Relaxed structures from a DFT study of Rh on B's site in BN (P63/mmc)

They can include metastable forms and reference structures, such as a clean host or a free molecule. Learned potentials proposed many of the starting structures, and made any amorphous part.

A periodic cell (B47N48Rh, charge -1, net moment 1 μB), relaxed in DD-RSH-CAM:
96
Lattice="3.7508 -6.4965 6.5286 -7.5016 0 6.5286 -5.001 -8.662 0" pbc="T T T"
N -3.664 -8.014 1.232
N -2.501 -5.783 1.5
B -1.26 -5.065 1.538
N -3.744 -3.573 1.478
B -2.5 -2.88 1.503
N -2.51 -1.451 1.542
B -3.768 -5.018 1.576
N -1.25 -3.618 1.55
B 0 -2.891 1.566
N 0.005 -1.462 1.573
B -1.262 -0.739 1.712
N -4.983 -5.63 1.816
N -6.326 -8.045 2.07
Rh -4.638 -7.39 2.806
B -3.749 -12.274 4.921
N -5.002 -11.554 4.946
N -2.5 -11.551 4.909
B -7.503 -10.106 4.933
B -2.503 -10.111 4.924
N -8.751 -9.382 4.894
N -1.255 -9.381 4.866
B -3.769 -7.953 4.915
B -8.759 -7.937 4.906
B -1.255 -7.941 4.852
N -2.515 -7.216 4.853
N -0.005 -7.218 4.853
B -7.508 -5.768 4.928
B -2.505 -5.769 4.899
B 0.001 -5.775 4.881
N -1.252 -5.055 4.895
N 1.25 -5.054 4.892
N -6.26 -5.041 4.94
N -3.752 -5.046 4.941
B -6.253 -3.601 4.892
B -3.752 -3.605 4.906
B -1.251 -3.611 4.92
N -5 -2.883 4.882
N -2.499 -2.887 4.913
B -5.001 -1.44 4.872
B -5.005 -10.114 4.985
N -6.255 -9.388 5
N -3.755 -9.397 4.986
B -6.278 -7.945 4.992
N -7.513 -7.212 4.958
N -5.029 -7.206 5.03
B -5.014 -5.755 4.953
B -9.986 -7.247 7.893
N -9.975 -10.144 8.031
B -11.224 -9.404 7.958
B -8.737 -9.401 8.042
N -8.72 -7.956 7.99
N -7.488 -10.12 8.13
N -2.512 -10.071 8.121
B -6.241 -9.395 8.146
B -3.751 -9.373 8.143
B -1.253 -9.369 8.071
N -6.242 -7.949 8.132
N -3.755 -7.93 8.134
N -1.256 -7.926 8.091
B -7.49 -7.228 8.075
B -5 -7.218 8.141
B -2.501 -7.213 8.126
B 0.001 -7.215 8.119
N -7.499 -5.784 8.091
N -5 -5.778 8.139
N -2.496 -5.774 8.14
B -6.253 -5.059 8.116
B -3.745 -5.061 8.146
N -6.247 -3.623 8.105
N -3.739 -3.624 8.142
B -4.99 -2.908 8.101
N -6.24 -12.277 8.195
B -7.488 -11.562 8.157
B -4.976 -11.564 8.236
N -4.995 -10.112 8.18
N 0.005 -5.776 8.188
B -1.237 -5.058 8.172
N -3.735 -12.274 8.339
B -2.473 -11.521 8.274
B -3.721 -13.736 8.382
B -7.504 -14.433 11.42
N -8.752 -13.712 11.387
N -6.252 -13.71 11.402
B -8.751 -12.274 11.42
B -6.254 -12.267 11.412
N -7.503 -11.545 11.402
N -5.004 -11.542 11.42
B -7.503 -10.104 11.399
B -5.002 -10.1 11.403
N -6.253 -9.38 11.387
N -3.751 -9.378 11.398
B -6.251 -7.937 11.391
B -3.749 -7.935 11.393
N -5.001 -7.215 11.391
N -2.499 -7.217 11.382
B -4.997 -5.772 11.407

A periodic cell (B47N48Rh, charge -2), relaxed in DD-RSH-CAM:
96
Lattice="3.7508 -6.4965 6.5286 -7.5016 0 6.5286 -5.001 -8.662 0" pbc="T T T"
N -3.659 -8.027 1.28
N -2.505 -5.788 1.433
B -3.786 -5.033 1.376
B -3.716 -9.385 1.544
B -1.269 -5.069 1.546
N -3.74 -3.577 1.497
N -1.249 -3.619 1.601
B -2.495 -2.877 1.576
B -0.001 -2.883 1.647
N 0.009 -1.454 1.704
N -2.496 -1.442 1.653
B -1.242 -0.707 1.842
N -6.324 -7.997 2.179
Rh -4.707 -7.073 2.855
B -3.785 -7.963 4.715
B -5.031 -5.792 4.734
B -1.259 -7.935 4.842
N -2.501 -7.216 4.807
B -2.501 -5.778 4.849
N -3.747 -5.053 4.823
B -3.745 -12.276 4.921
N -5 -11.562 4.938
N -2.5 -11.556 4.894
B -7.502 -10.111 4.932
B -4.996 -10.118 4.936
B -2.506 -10.113 4.877
N -8.751 -9.384 4.915
N -3.753 -9.415 4.892
N -1.251 -9.382 4.851
B -8.756 -7.936 4.926
N 0.001 -7.217 4.882
B -7.508 -5.764 4.912
B 0.004 -5.775 4.905
N -1.247 -5.056 4.903
N 1.254 -5.057 4.918
N -6.275 -5.038 4.881
B -6.257 -3.609 4.875
B -3.751 -3.62 4.86
B -1.249 -3.614 4.918
N -5 -2.887 4.866
N -2.5 -2.892 4.907
B -5.001 -1.445 4.89
N -6.254 -9.396 4.976
B -6.274 -7.953 4.957
N -7.513 -7.213 4.958
N -5.023 -7.228 4.989
N -1.266 -12.166 7.813
B -9.996 -7.273 7.914
B -2.468 -11.534 8.069
N -9.971 -10.15 8.139
N -2.508 -10.073 8.123
B -8.736 -9.409 8.113
B -1.248 -9.374 8.087
N -8.713 -7.966 8.054
N -1.25 -7.93 8.135
B -7.491 -7.235 8.108
B -2.499 -7.222 8.145
N -7.503 -5.788 8.117
N -2.496 -5.782 8.148
B -6.257 -5.063 8.139
N -6.239 -12.284 8.192
N -3.737 -12.276 8.244
B -7.488 -11.571 8.173
B -4.974 -11.569 8.203
N -7.483 -10.13 8.158
N -4.993 -10.116 8.172
B -6.238 -9.401 8.158
B -3.748 -9.379 8.156
N -6.239 -7.954 8.152
N -3.753 -7.936 8.16
B -4.999 -7.223 8.152
B 0.008 -7.218 8.18
N -5.002 -5.783 8.153
N 0.003 -5.78 8.207
B -3.746 -5.069 8.154
B -1.238 -5.065 8.175
N -6.249 -3.625 8.154
N -3.739 -3.633 8.162
B -4.99 -2.911 8.162
B -3.722 -13.732 8.383
N -8.749 -13.714 11.414
N -6.251 -13.709 11.427
B -6.255 -12.266 11.429
N -7.501 -11.544 11.408
N -5.008 -11.539 11.427
B -7.506 -10.102 11.402
B -5.003 -10.098 11.419
N -6.253 -9.376 11.407
N -3.754 -9.375 11.421
B -6.249 -7.934 11.423
B -3.747 -7.934 11.43
N -4.998 -7.214 11.434
N -2.497 -7.218 11.417
B -4.991 -5.77 11.443
B -7.502 -14.433 11.464
B -8.751 -12.274 11.457

A periodic cell (B47N48Rh, charge -3, net moment 1 μB), relaxed in DD-RSH-CAM:
96
Lattice="3.7508 -6.4965 6.5286 -7.5016 0 6.5286 -5.001 -8.662 0" pbc="T T T"
N -3.746 -3.613 1.628
B -2.508 -2.902 1.631
B 0.001 -2.882 1.632
N -2.518 -1.47 1.626
N 0.008 -1.452 1.604
B -1.266 -0.702 1.579
B -3.712 -9.388 1.692
B -1.249 -5.07 1.74
N -1.244 -3.622 1.661
N -3.617 -8.019 1.788
B -2.458 -7.272 1.83
N -2.47 -5.789 1.9
B -3.766 -5.048 1.933
N -4.993 -5.558 2.546
B -4.981 -5.776 4.149
N -4.978 -7.236 4.597
B -6.206 -7.934 4.721
B -3.745 -7.934 4.712
N -6.24 -5.047 4.663
N -3.707 -5.05 4.659
B -4.974 -10.103 4.848
N -6.225 -9.386 4.842
N -3.732 -9.38 4.839
N -7.474 -7.219 4.786
N -2.473 -7.219 4.794
B -7.464 -5.765 4.771
B -2.483 -5.769 4.772
B -6.224 -3.633 4.784
B -3.716 -3.633 4.777
N -4.969 -2.894 4.797
B -3.717 -12.257 4.943
N -4.977 -11.548 4.89
B -7.468 -10.108 4.869
B -2.487 -10.106 4.909
N -8.721 -9.386 4.886
N -1.224 -9.379 4.934
B -8.716 -7.934 4.882
B -1.232 -7.94 4.885
N 0.03 -7.216 4.927
B 0.033 -5.77 4.937
N -1.217 -5.053 4.898
B -1.219 -3.611 4.887
N -2.468 -2.89 4.878
B -4.967 -1.456 4.884
N -2.497 -11.528 4.951
N 1.283 -5.051 4.978
B -1.256 -12.23 5.376
Rh -1.133 -13.15 7.322
N -2.618 -14.48 8.027
N -2.494 -10.124 8.069
B -3.728 -9.423 8.104
B -1.255 -9.407 8.11
N -3.748 -7.966 8.109
N -1.265 -7.96 8.114
B -4.987 -7.241 8.136
B -2.506 -7.243 8.118
B -3.785 -13.756 8.203
N -6.255 -12.299 8.204
B -7.492 -11.579 8.189
B -4.98 -11.587 8.238
N -9.964 -10.154 8.212
N -7.477 -10.137 8.193
N -4.99 -10.134 8.171
B -8.725 -9.415 8.226
B -6.227 -9.415 8.175
N -6.225 -7.967 8.167
B -7.468 -7.241 8.214
B -0.014 -7.243 8.16
N -7.486 -5.793 8.205
N -5.002 -5.797 8.156
N -2.521 -5.801 8.156
N -0.056 -5.807 8.222
B -6.249 -5.065 8.167
B -3.757 -5.077 8.151
B -1.273 -5.08 8.201
N -6.246 -3.626 8.169
N -3.742 -3.641 8.168
B -4.986 -2.915 8.186
N -3.767 -12.302 8.319
B -2.423 -11.617 8.264
N -8.685 -7.972 8.269
N -4.974 -11.545 11.434
B -4.97 -10.106 11.441
N -3.72 -9.384 11.426
N -6.218 -13.713 11.502
B -6.231 -12.257 11.512
B -7.473 -10.11 11.507
N -6.219 -9.379 11.458
B -6.223 -7.94 11.473
B -3.717 -7.945 11.482
N -4.97 -7.221 11.498
N -2.465 -7.225 11.481
B -7.464 -14.441 11.58
N -7.463 -11.534 11.585
B -4.974 -5.778 11.593
N -8.718 -13.727 11.693

A periodic cell (B47N48Rh, charge -4), relaxed in DD-RSH-CAM:
96
Lattice="3.7508 -6.4965 6.5286 -7.5016 0 6.5286 -5.001 -8.662 0" pbc="T T T"
N -3.753 -3.625 1.513
N -1.24 -3.621 1.645
B -2.526 -2.923 1.592
B 0 -2.879 1.636
N -2.531 -1.488 1.636
N 0.009 -1.451 1.63
B -3.707 -9.372 1.669
N -6.383 -8.011 1.698
N -3.599 -8.007 1.695
B -3.808 -5.127 1.706
B -1.245 -5.073 1.727
B -1.283 -0.717 1.66
B -2.441 -7.259 1.764
N -2.444 -5.797 1.848
N -4.994 -5.535 2.548
B -4.979 -5.77 4.104
N -4.979 -7.239 4.569
N -3.704 -5.052 4.644
B -6.207 -7.937 4.699
B -3.749 -7.938 4.687
B -2.484 -5.771 4.748
N -6.24 -5.048 4.659
B -4.974 -10.107 4.848
N -6.227 -9.39 4.84
N -3.733 -9.384 4.827
N -7.476 -7.222 4.789
N -2.475 -7.222 4.77
B -7.463 -5.765 4.766
B -6.225 -3.637 4.779
B -3.716 -3.639 4.762
N -4.97 -2.895 4.792
N -4.975 -11.552 4.905
B -7.469 -10.112 4.868
B -2.486 -10.114 4.914
N -8.723 -9.389 4.894
N -1.224 -9.38 4.914
B -8.72 -7.934 4.894
B -1.233 -7.944 4.868
N 0.03 -7.218 4.925
B 0.035 -5.771 4.948
N -1.216 -5.056 4.897
B -1.218 -3.614 4.888
N -2.469 -2.893 4.873
B -4.97 -1.459 4.892
B -3.706 -12.255 4.983
N -2.487 -11.529 5
N 1.281 -5.051 5.018
B 2.534 -5.772 5.13
B -1.222 -12.211 5.497
Rh -1.241 -13.074 7.372
N -2.502 -10.12 8.042
B -1.252 -9.417 8.047
B -3.724 -9.419 8.098
N -3.745 -7.959 8.101
N -1.267 -7.961 8.091
B -4.979 -7.235 8.131
B -2.502 -7.242 8.108
B -3.751 -5.07 8.148
N -6.259 -12.297 8.214
B -7.489 -11.574 8.192
B -2.431 -11.627 8.239
N -9.956 -10.149 8.201
N -7.47 -10.133 8.188
N -4.989 -10.129 8.176
B -8.716 -9.408 8.214
B -6.22 -9.41 8.173
N -6.214 -7.961 8.162
B -7.455 -7.235 8.207
B -0.018 -7.249 8.165
N -7.47 -5.79 8.205
N -4.993 -5.79 8.154
N -2.52 -5.797 8.15
N -0.064 -5.81 8.248
B -6.241 -5.06 8.167
B -1.274 -5.079 8.208
N -6.239 -3.621 8.169
N -3.738 -3.635 8.166
B -4.982 -2.907 8.185
B -3.79 -13.764 8.298
B -4.985 -11.586 8.267
N -8.667 -7.971 8.252
N -3.788 -12.301 8.387
N -4.971 -11.545 11.428
B -4.97 -10.107 11.435
N -6.216 -9.376 11.437
N -3.719 -9.384 11.43
N -6.219 -13.712 11.525
B -6.233 -12.252 11.51
N -7.456 -11.527 11.543
B -7.469 -10.113 11.479
B -6.22 -7.94 11.479
B -3.718 -7.946 11.508
N -4.969 -7.22 11.534
N -2.466 -7.224 11.509
B -7.466 -14.437 11.641
N -8.718 -13.731 11.78

A periodic cell (B47N48Rh, charge -2, net moment 2 μB), relaxed in DD-RSH-CAM:
96
Lattice="3.7508 -6.4965 6.5286 -7.5016 0 6.5286 -5.001 -8.662 0" pbc="T T T"
N -3.642 -8.005 1.141
N -2.493 -5.777 1.5
B -1.261 -5.062 1.539
N -3.745 -3.581 1.473
N -1.244 -3.613 1.529
B -2.503 -2.886 1.472
B 0.002 -2.875 1.538
N -2.522 -1.463 1.474
N 0.005 -1.451 1.5
B -3.767 -5.028 1.614
B -1.28 -0.72 1.614
N -6.356 -8.036 1.911
N -4.97 -5.635 1.915
Rh -4.599 -7.45 2.874
B -3.762 -7.935 4.814
B -3.751 -12.272 4.929
N -5.004 -11.552 4.945
N -2.503 -11.552 4.918
B -7.503 -10.102 4.918
B -2.511 -10.107 4.924
N -8.756 -9.382 4.884
N -1.256 -9.38 4.892
B -8.759 -7.936 4.887
B -6.265 -7.937 4.943
B -1.255 -7.932 4.908
N -7.514 -7.213 4.925
N -2.49 -7.207 4.944
N 0.001 -7.214 4.897
B -7.509 -5.77 4.904
B -5.01 -5.766 4.939
B -2.499 -5.774 4.944
B 0.001 -5.771 4.915
N 1.251 -5.053 4.908
N -6.261 -5.044 4.925
N -1.249 -5.048 4.932
B -6.257 -3.606 4.884
B -3.753 -3.61 4.913
B -1.252 -3.608 4.931
N -5.004 -2.885 4.88
N -2.503 -2.885 4.916
B -5.005 -1.441 4.869
B -5.001 -10.108 4.958
N -6.257 -9.387 4.971
N -3.756 -9.398 4.956
N -3.751 -5.046 4.962
N -5.023 -7.205 5.054
B -11.218 -9.374 7.938
B -9.994 -7.255 7.94
N -9.972 -10.135 8.08
N -2.509 -10.082 8.123
B -8.733 -9.395 8.108
B -3.746 -9.38 8.141
B -1.253 -9.377 8.065
N -8.713 -7.953 8.085
N -3.753 -7.935 8.139
N -1.262 -7.933 8.072
B -7.489 -7.224 8.13
B -2.503 -7.217 8.111
B -0.006 -7.22 8.065
N -7.493 -5.778 8.111
N -2.506 -5.776 8.132
N -0.025 -5.78 8.121
B -6.25 -5.055 8.128
B -1.251 -5.059 8.142
N -6.245 -3.617 8.108
B -4.99 -2.896 8.127
N -6.241 -12.275 8.183
B -7.487 -11.561 8.172
B -4.969 -11.568 8.222
N -7.481 -10.119 8.168
N -4.992 -10.113 8.186
B -6.234 -9.392 8.172
N -6.238 -7.945 8.166
B -4.996 -7.22 8.154
N -4.997 -5.777 8.154
B -3.747 -5.057 8.152
N -3.741 -3.619 8.162
B -3.739 -13.755 8.297
N -3.737 -12.28 8.311
B -2.459 -11.539 8.298
B -7.507 -14.433 11.438
N -8.756 -13.712 11.397
N -6.254 -13.71 11.392
B -8.756 -12.274 11.431
B -6.259 -12.27 11.409
N -7.507 -11.546 11.408
N -5.008 -11.544 11.407
B -7.511 -10.102 11.414
B -5.006 -10.103 11.401
N -6.256 -9.381 11.398
N -3.755 -9.381 11.392
B -6.252 -7.936 11.415
B -3.752 -7.937 11.399
N -5.002 -7.216 11.403
N -2.503 -7.218 11.383
B -4.998 -5.771 11.426

A periodic cell (B47N48Rh, charge -2, net moment 2 μB), relaxed in HSE06:
96
Lattice="3.7508 -6.4965 6.5286 -7.5016 0 6.5286 -5.001 -8.662 0" pbc="T T T"
N -3.659 -7.995 1.156
N -2.491 -5.772 1.504
B -1.257 -5.061 1.543
N -3.745 -3.584 1.475
N -1.244 -3.613 1.535
B -2.5 -2.888 1.474
B 0.003 -2.878 1.542
N -2.52 -1.462 1.476
N 0.001 -1.455 1.504
B -3.759 -5.03 1.615
B -1.274 -0.726 1.615
N -6.349 -8.034 1.912
N -4.968 -5.642 1.916
Rh -4.605 -7.447 2.873
B -3.759 -7.937 4.793
B -3.752 -12.272 4.93
N -5.004 -11.553 4.944
N -2.503 -11.553 4.92
B -7.503 -10.102 4.912
B -2.51 -10.108 4.927
N -8.756 -9.382 4.878
N -1.255 -9.381 4.888
B -8.76 -7.936 4.882
B -6.264 -7.938 4.928
B -1.254 -7.932 4.909
N -7.515 -7.212 4.915
N -2.486 -7.207 4.946
N 0.003 -7.214 4.894
B -7.509 -5.77 4.898
B -5.008 -5.766 4.924
B -2.498 -5.774 4.946
B 0 -5.772 4.915
N 1.25 -5.052 4.909
N -6.262 -5.043 4.916
N -1.248 -5.048 4.929
B -6.257 -3.605 4.878
B -3.753 -3.61 4.907
B -1.252 -3.608 4.928
N -5.004 -2.885 4.873
N -2.503 -2.885 4.91
B -5.005 -1.441 4.864
B -5 -10.108 4.961
N -6.257 -9.389 4.966
N -3.754 -9.402 4.959
N -5.023 -7.205 5.039
N -3.749 -5.044 4.957
B -11.228 -9.374 7.955
B -9.999 -7.246 7.958
N -9.976 -10.131 8.088
N -2.506 -10.085 8.123
B -8.737 -9.393 8.113
B -3.745 -9.382 8.141
B -1.251 -9.38 8.065
N -8.718 -7.951 8.093
N -3.751 -7.936 8.14
N -1.258 -7.936 8.074
B -7.489 -7.224 8.133
B -2.5 -7.219 8.112
B -0.004 -7.22 8.065
N -7.492 -5.779 8.116
N -2.504 -5.778 8.134
N -0.021 -5.78 8.12
B -6.25 -5.054 8.132
B -1.249 -5.059 8.144
N -6.243 -3.616 8.114
B -4.99 -2.896 8.131
N -6.241 -12.276 8.184
B -7.486 -11.558 8.174
B -4.971 -11.566 8.225
N -7.485 -10.116 8.169
N -4.992 -10.113 8.187
B -6.236 -9.393 8.173
N -6.237 -7.947 8.167
B -4.995 -7.22 8.154
N -4.998 -5.777 8.157
B -3.747 -5.058 8.155
N -3.738 -3.619 8.164
B -3.739 -13.75 8.3
N -3.738 -12.279 8.316
B -2.464 -11.542 8.302
B -7.508 -14.433 11.44
N -8.757 -13.712 11.397
N -6.256 -13.71 11.391
B -8.756 -12.274 11.43
B -6.259 -12.269 11.409
N -7.507 -11.546 11.408
N -5.008 -11.544 11.406
B -7.511 -10.103 11.411
B -5.006 -10.102 11.398
N -6.256 -9.381 11.395
N -3.756 -9.38 11.389
B -6.252 -7.936 11.412
B -3.753 -7.936 11.397
N -5.003 -7.215 11.403
N -2.503 -7.218 11.382
B -5 -5.771 11.425

A periodic cell (B47N48Rh), relaxed in HSE06:
96
Lattice="3.7508 -6.4965 6.5286 -7.5016 0 6.5286 -5.001 -8.662 0" pbc="T T T"
N -3.676 -7.987 1.251
N -3.756 -3.591 1.548
B -2.508 -2.885 1.543
N -2.52 -1.452 1.546
N -2.503 -5.78 1.572
B -1.256 -5.053 1.585
N -1.256 -3.608 1.591
B -0.004 -2.886 1.582
N 0 -1.444 1.569
B -3.751 -5.027 1.671
B -1.274 -0.737 1.667
N -6.343 -8.02 1.961
N -4.98 -5.656 1.969
Rh -4.707 -7.392 2.755
B -3.75 -12.273 4.892
N -5.002 -11.549 4.914
N -2.502 -11.548 4.877
B -7.508 -10.107 4.916
B -5.01 -10.111 4.947
B -2.498 -10.109 4.884
N -8.753 -9.384 4.879
N -3.758 -9.38 4.922
N -1.253 -9.383 4.861
B -8.761 -7.94 4.899
B -1.248 -7.942 4.875
N -2.508 -7.215 4.913
N -0.003 -7.219 4.868
B -2.501 -5.765 4.94
B 0.001 -5.775 4.886
N -1.252 -5.052 4.906
N 1.249 -5.052 4.883
B -6.255 -3.602 4.913
B -3.753 -3.604 4.919
B -1.252 -3.609 4.91
N -5.002 -2.887 4.887
N -2.501 -2.887 4.902
B -5.003 -1.443 4.861
N -6.257 -9.385 4.975
B -6.281 -7.945 5.008
B -3.75 -7.942 4.988
N -7.513 -7.215 4.967
N -5.023 -7.205 5.037
B -7.51 -5.77 4.951
B -5.012 -5.748 5.012
N -6.26 -5.044 4.98
N -3.752 -5.048 4.975
B -11.236 -9.405 7.913
B -9.978 -7.226 7.918
N -9.988 -10.128 7.96
B -8.744 -9.391 8
N -8.728 -7.945 7.971
B -7.5 -11.552 8.134
N -7.499 -10.109 8.103
B -6.25 -9.386 8.141
B -1.26 -9.376 8.121
N -6.249 -7.941 8.131
N -3.758 -7.936 8.143
N -1.263 -7.934 8.11
B -7.493 -7.218 8.078
B -5.004 -7.216 8.15
B -2.508 -7.214 8.137
B -0.012 -7.216 8.117
N -7.505 -5.775 8.114
N -5.008 -5.773 8.143
N -2.509 -5.773 8.14
B -6.258 -5.051 8.128
B -3.755 -5.054 8.144
N -6.254 -3.61 8.107
N -3.75 -3.614 8.122
B -4.998 -2.898 8.067
N -6.252 -12.272 8.178
B -4.997 -11.554 8.232
N -5.003 -10.107 8.184
N -2.51 -10.096 8.17
B -3.756 -9.38 8.167
N -0.013 -5.775 8.165
B -1.256 -5.053 8.159
B -3.759 -13.724 8.338
N -3.752 -12.273 8.346
B -2.499 -11.539 8.342
B -7.506 -14.436 11.392
N -8.754 -13.714 11.37
N -6.253 -13.714 11.389
B -8.752 -12.274 11.393
B -6.254 -12.272 11.404
N -7.503 -11.549 11.391
N -5.004 -11.547 11.432
B -7.501 -10.108 11.394
B -5.002 -10.105 11.414
N -6.252 -9.384 11.394
N -3.752 -9.382 11.41
B -6.25 -7.94 11.396
B -3.752 -7.938 11.389
N -5.002 -7.217 11.392
N -2.501 -7.219 11.373
B -4.999 -5.774 11.395

A periodic cell (B47N48Rh), relaxed in DD-RSH-CAM:
96
Lattice="3.7508 -6.4965 6.5286 -7.5016 0 6.5286 -5.001 -8.662 0" pbc="T T T"
N -3.659 -7.996 1.278
N -3.754 -3.588 1.547
B -2.508 -2.884 1.543
N -2.522 -1.454 1.543
N -2.502 -5.78 1.57
B -1.256 -5.054 1.583
B -3.752 -5.023 1.649
N -1.255 -3.609 1.586
B -0.004 -2.886 1.58
N 0.002 -1.444 1.566
B -1.278 -0.74 1.644
N -6.353 -8.018 1.897
N -4.987 -5.649 1.906
Rh -4.751 -7.365 2.694
B -3.75 -12.273 4.897
N -5.002 -11.549 4.917
N -2.502 -11.548 4.886
B -7.508 -10.107 4.919
B -2.498 -10.11 4.901
N -8.753 -9.384 4.887
N -3.757 -9.379 4.94
N -1.253 -9.383 4.879
B -8.76 -7.941 4.904
B -1.247 -7.943 4.894
N -2.508 -7.217 4.934
N -0.003 -7.219 4.878
B -7.509 -5.771 4.948
B -2.501 -5.767 4.947
B 0.001 -5.775 4.893
N -1.252 -5.053 4.911
N 1.249 -5.053 4.886
B -6.255 -3.602 4.913
B -3.752 -3.604 4.921
B -1.252 -3.609 4.913
N -5.001 -2.887 4.893
N -2.501 -2.887 4.907
B -5.004 -1.443 4.872
B -5.009 -10.111 4.952
N -6.256 -9.384 4.971
B -6.28 -7.945 5.008
B -3.747 -7.943 5.011
N -7.511 -7.216 4.963
N -5.021 -7.207 5.029
B -5.011 -5.749 5.012
N -6.258 -5.045 4.974
N -3.753 -5.049 4.972
B -11.227 -9.41 7.926
B -9.968 -7.231 7.93
N -9.982 -10.133 7.975
B -8.74 -9.393 8.012
N -8.72 -7.947 7.983
B -7.499 -11.553 8.134
N -7.496 -10.111 8.106
B -6.248 -9.387 8.139
B -1.259 -9.375 8.118
N -6.246 -7.941 8.129
N -3.758 -7.934 8.142
N -1.264 -7.934 8.114
B -7.489 -7.218 8.08
B -5.003 -7.215 8.149
B -2.508 -7.214 8.139
B -0.014 -7.217 8.114
N -7.503 -5.774 8.113
N -5.008 -5.773 8.141
N -2.511 -5.774 8.142
B -6.257 -5.05 8.127
B -3.756 -5.054 8.144
N -6.254 -3.61 8.107
N -3.749 -3.616 8.124
B -4.996 -2.901 8.073
N -6.253 -12.273 8.173
B -4.999 -11.553 8.218
N -5.003 -10.107 8.177
N -2.512 -10.089 8.158
B -3.757 -9.377 8.161
N -0.021 -5.776 8.153
B -1.26 -5.054 8.155
B -3.768 -13.724 8.297
N -3.754 -12.272 8.311
B -2.503 -11.532 8.302
B -7.506 -14.436 11.404
N -8.753 -13.714 11.38
N -6.253 -13.714 11.399
B -8.752 -12.275 11.403
B -6.254 -12.272 11.41
N -7.503 -11.55 11.4
N -5.004 -11.548 11.432
B -7.5 -10.108 11.405
B -5.002 -10.105 11.416
N -6.252 -9.384 11.4
N -3.752 -9.382 11.412
B -6.25 -7.941 11.402
B -3.751 -7.938 11.396
N -5.002 -7.218 11.396
N -2.501 -7.22 11.385
B -4.999 -5.774 11.401

A periodic cell (B47N48Rh, charge -1, atomic moments summing to 0.8 μB), relaxed in r2SCAN+rVV10:
96
Lattice="3.7508 -6.4965 6.5286 -7.5016 0 6.5286 -5.001 -8.662 0" pbc="T T T"
B -1.271 -0.723 1.337
N -0.008 -1.449 1.488
B -3.726 -9.391 1.584
N -3.768 -3.621 1.649
N -1.264 -3.617 1.604
B -2.522 -2.903 1.554
B -0.014 -2.883 1.562
B -1.275 -5.062 1.697
N -3.657 -8.025 1.84
B -2.503 -7.249 1.768
N -2.515 -5.785 1.833
B -3.787 -5.072 1.877
N -5.058 -5.665 2.124
Rh -5.365 -7.475 2.861
B -7.496 -10.098 4.829
N -6.239 -9.375 4.822
N 0.005 -7.219 4.848
N 1.252 -5.053 4.829
B -3.746 -12.274 4.857
N -2.497 -11.552 4.874
N -4.996 -11.547 4.857
B -4.991 -10.105 4.88
B -2.496 -10.11 4.907
N -8.747 -9.381 4.851
N -3.742 -9.386 4.949
N -1.247 -9.385 4.887
B -8.755 -7.935 4.925
B -6.255 -7.911 4.884
B -1.243 -7.941 4.891
B -2.492 -5.77 4.944
B 0.005 -5.774 4.852
N -1.243 -5.049 4.884
B -6.251 -3.608 4.938
B -3.744 -3.602 4.912
B -1.245 -3.606 4.862
N -4.998 -2.887 4.891
N -2.494 -2.88 4.854
B -4.998 -1.443 4.861
B -3.731 -7.937 4.972
N -7.518 -7.206 5.016
N -2.485 -7.213 4.956
B -7.508 -5.768 5.016
B -4.992 -5.75 5.039
N -6.252 -5.046 5.04
N -3.738 -5.041 4.997
N -4.978 -7.2 5.077
N -2.574 -14.468 7.714
N 1.228 -7.964 7.949
B -3.757 -13.727 7.956
N -9.98 -10.133 8.03
B -0.009 -7.221 8.015
N -0.025 -5.777 8.019
N -6.255 -12.271 8.103
N -3.761 -12.266 8.102
B -7.499 -11.551 8.109
B -4.998 -11.551 8.105
N -7.493 -10.109 8.104
N -5.004 -10.102 8.126
N -2.515 -10.086 8.126
B -8.744 -9.388 8.09
B -6.248 -9.382 8.127
B -3.757 -9.374 8.118
B -1.258 -9.384 8.139
N -8.731 -7.947 8.135
N -6.246 -7.938 8.143
N -3.755 -7.931 8.137
N -1.259 -7.939 8.097
B -2.503 -7.215 8.127
N -2.509 -5.774 8.141
B -3.756 -5.054 8.148
B -1.259 -5.053 8.097
N -6.258 -3.609 8.131
N -3.747 -3.616 8.117
B -4.998 -2.897 8.083
B -7.499 -7.22 8.152
B -5.003 -7.212 8.153
N -7.511 -5.775 8.187
N -5.009 -5.77 8.162
B -6.264 -5.048 8.164
B -2.514 -11.532 8.274
N -4.998 -7.223 11.348
B -7.505 -14.438 11.398
N -8.75 -13.718 11.356
N -6.255 -13.715 11.435
B -8.751 -12.279 11.398
B -6.255 -12.274 11.449
N -7.502 -11.552 11.418
B -7.501 -10.11 11.407
B -5.002 -10.107 11.426
N -6.251 -9.386 11.384
N -3.75 -9.386 11.412
B -6.248 -7.943 11.367
B -3.749 -7.942 11.378
N -2.498 -7.221 11.381
B -4.997 -5.777 11.38
N -5.005 -11.547 11.48
